Monoclinic LaMg2Zn2 from first principles

This crystal was modelled from SrMg2Zn2 (C2/m) by replacing Sr by La.

Method
Our DFT code relaxed the cell in PBEsol, with our DFT code's soft PAW datasets, plane waves to 420 eV, Gaussian smearing of 0.1 eV. A copy was also relaxed with the hybrid HSE06 (our DFT code).

Computing times, on virtual CPUs of a shared AMD EPYC server
Method | k-points | One run
PBEsol (our DFT code) | 9×9×7 | 40 s on 1 CPU
LAK (VASP) | 9×9×7 | not given
HSE06 (our DFT code) | 7×7×6 | 54 s on 4 CPUs
One run is the wall time to compute the 5-atom cell from scratch, at fixed geometry with those k-points, plus any analysis of its bands, orbitals and charges, which differs between methods.

PBEsol: This metal's shear constants change too much with the k-mesh or smearing to give. The plasma energy is the unscreened one, from the bands' slopes on the Fermi surface, which was sampled on a fine grid of its own, and not on the k-mesh. It is not the plasmon's energy, which is shifted by transitions between bands. Among metals that have been measured, Drude fits to optical data mostly come within 10% of such values for simple and noble metals. They are up to about 40% lower for transition metals and their compounds, and lower still for strongly correlated ones. The mean over directions is a root mean square. The resistivity is only the part that phonons cause in a perfect, ordered crystal, by the Boltzmann equation with harmonic phonons and no thermal expansion. In tests, half of 74 compounds measured 1.1 to 2 times r2SCAN's value, or 1.2 to 2.1 times PBEsol's, in part from their defects. A quarter measured more, carbides often several times as much, and a few about a third less than was computed. The mean over directions is the inverse of the mean conductivity, and is near a polycrystal's value. HSE06 tends to make a metal's bands too wide and its moments too large, so a GGA is often nearer to measurement.

Structure
The crystal is monoclinic, C2/m (No. 12), with a = 11.447 Å, b = 3.877 Å, c = 5.306 Å, β = 103.7°. Its sites are Mg 4i (0.3580, 0, 0.434); Zn 4i (0.7201, 0, 0.118); La 2a (0, 0, 0).

Properties
Property | PBEsol | HSE06
Formation energy (eV/atom) | −0.165 | −0.196
Volume per atom (Å³) | 22.88 | 24.12
Resistivity from phonons at 300 K (mean over directions), in μΩ cm | 34.5 | n/a
Drude plasma energy (mean over directions), in eV | 4.05 | n/a

It has no band gap in PBEsol. It has none in HSE06 either. r2SCAN in our DFT code has no result, as it relaxes the crystal to another structure.

Stability
At 0 K, PBEsol finds no imaginary vibration in a supercell of 90 atoms.